Relaxed structures: Cs2In2Br3F3

In Cs2In2Br3F3, a fraction x of the Cs atoms was replaced by Rb. Every composition used one cell of 10 atoms with 2 of these sites, and the atoms and the lattice relaxed.

Cs2In2Br3F3 (R3m), unstable to distortion according to a learned potential, relaxed in LDA (VASP):
{"group": "R3m", "cell": {"a": 7.218, "c": 17.306}, "sites": [["Br", "9b", 0.0075, 0.5038, 0.2595], ["Cs", "3a", 0, 0, 0.2291], ["Cs", "3a", 0, 0, 0.7595], ["F", "9b", 0.0654, 0.5327, 0.7546], ["In", "3a", 0, 0, 0.0155], ["In", "3a", 0, 0, 0.4537]]}
